Relaxed structures: Mg3Y4Ir

One point defect at a time was put into Mg3Y4Ir: Y vacancy (14-fold site); Ir vacancy; Y-on-Ir antisite. The perfect cell has 32 atoms. Its lattice was held, and the atoms relaxed.

Mg3Y4Ir (P4/mmm), relaxed in r2SCAN:
{"group": "P4/mmm", "cell": {"a": 3.595, "c": 15.832}, "sites": [["Ir", "1d", 0.5, 0.5, 0.5], ["Mg", "1c", 0.5, 0.5, 0], ["Mg", "2h", 0.5, 0.5, 0.2621], ["Y", "2g", 0, 0, 0.1318], ["Y", "2g", 0, 0, 0.3998]]}

A neutral Y vacancy (14-fold site) in Mg3Y4Ir (P4/mmm), 32-atom cell, relaxed in r2SCAN:
{"group": "I4mm", "cell": {"a": 7.19, "c": 31.665}, "sites": [["Ir", "8c", 0.247, 0.247, 0.7494], ["Mg", "8c", 0.2283, 0.2283, 0.0037], ["Mg", "8c", 0.2353, 0.2353, 0.1273], ["Mg", "8c", 0.2392, 0.2392, 0.3699], ["Y", "2a", 0, 0, 0.2004], ["Y", "2a", 0, 0, 0.2982], ["Y", "2a", 0, 0, 0.4432], ["Y", "2a", 0, 0, 0.5641], ["Y", "2a", 0, 0, 0.6979], ["Y", "2a", 0, 0, 0.8005], ["Y", "2a", 0, 0, 0.9288], ["Y", "4b", 0, 0.5, 0.0656], ["Y", "4b", 0, 0.5, 0.1983], ["Y", "4b", 0, 0.5, 0.2992], ["Y", "4b", 0, 0.5, 0.4371]]}

A neutral Y vacancy (14-fold site) in Mg3Y4Ir (P4/mmm), 32-atom cell, relaxed in PBEsol:
{"group": "I4mm", "cell": {"a": 7.149, "c": 30.786}, "sites": [["Ir", "8c", 0.2467, 0.2467, 0.7495], ["Mg", "8c", 0.2286, 0.2286, 0.0038], ["Mg", "8c", 0.2336, 0.2336, 0.1268], ["Mg", "8c", 0.2407, 0.2407, 0.3702], ["Y", "2a", 0, 0, 0.2005], ["Y", "2a", 0, 0, 0.2993], ["Y", "2a", 0, 0, 0.4426], ["Y", "2a", 0, 0, 0.5642], ["Y", "2a", 0, 0, 0.6965], ["Y", "2a", 0, 0, 0.8008], ["Y", "2a", 0, 0, 0.9294], ["Y", "4b", 0, 0.5, 0.0654], ["Y", "4b", 0, 0.5, 0.1977], ["Y", "4b", 0, 0.5, 0.2999], ["Y", "4b", 0, 0.5, 0.4371]]}

A neutral Ir vacancy in Mg3Y4Ir (P4/mmm), 32-atom cell, relaxed in r2SCAN:
{"group": "I4/mmm", "cell": {"a": 7.19, "c": 31.665}, "sites": [["Ir", "2a", 0, 0, 0], ["Ir", "4c", 0, 0.5, 0], ["Mg", "4d", 0, 0.5, 0.25], ["Mg", "4e", 0, 0, 0.1188], ["Mg", "4e", 0, 0, 0.2504], ["Mg", "4e", 0, 0, 0.38], ["Mg", "8g", 0, 0.5, 0.1188], ["Y", "16m", 0.2462, 0.2462, 0.0501], ["Y", "16m", 0.2489, 0.2489, 0.1848]]}

A neutral Ir vacancy in Mg3Y4Ir (P4/mmm), 32-atom cell, relaxed in PBEsol:
{"group": "I4/mmm", "cell": {"a": 7.149, "c": 30.786}, "sites": [["Ir", "2a", 0, 0, 0], ["Ir", "4c", 0, 0.5, 0], ["Mg", "4d", 0, 0.5, 0.25], ["Mg", "4e", 0, 0, 0.1192], ["Mg", "4e", 0, 0, 0.2506], ["Mg", "4e", 0, 0, 0.3792], ["Mg", "8g", 0, 0.5, 0.1193], ["Y", "16m", 0.2461, 0.2461, 0.0507], ["Y", "16m", 0.249, 0.249, 0.1853]]}

A neutral Y-on-Ir antisite in Mg3Y4Ir (P4/mmm), 32-atom cell, relaxed in r2SCAN:
{"group": "I4/mmm", "cell": {"a": 7.19, "c": 31.665}, "sites": [["Ir", "2a", 0, 0, 0], ["Ir", "4c", 0, 0.5, 0], ["Mg", "4d", 0, 0.5, 0.25], ["Mg", "4e", 0, 0, 0.1252], ["Mg", "4e", 0, 0, 0.2482], ["Mg", "4e", 0, 0, 0.3841], ["Mg", "8g", 0, 0.5, 0.1206], ["Y", "2b", 0, 0, 0.5], ["Y", "16m", 0.233, 0.233, 0.0532], ["Y", "16m", 0.2466, 0.2466, 0.3149]]}

A neutral Y-on-Ir antisite in Mg3Y4Ir (P4/mmm), 32-atom cell, relaxed in PBEsol:
{"group": "I4/mmm", "cell": {"a": 7.149, "c": 30.786}, "sites": [["Ir", "2a", 0, 0, 0], ["Ir", "4c", 0, 0.5, 0], ["Mg", "4d", 0, 0.5, 0.25], ["Mg", "4e", 0, 0, 0.1256], ["Mg", "4e", 0, 0, 0.2483], ["Mg", "4e", 0, 0, 0.3832], ["Mg", "8g", 0, 0.5, 0.1211], ["Y", "2b", 0, 0, 0.5], ["Y", "16m", 0.2335, 0.2335, 0.0536], ["Y", "16m", 0.2469, 0.2469, 0.3144]]}
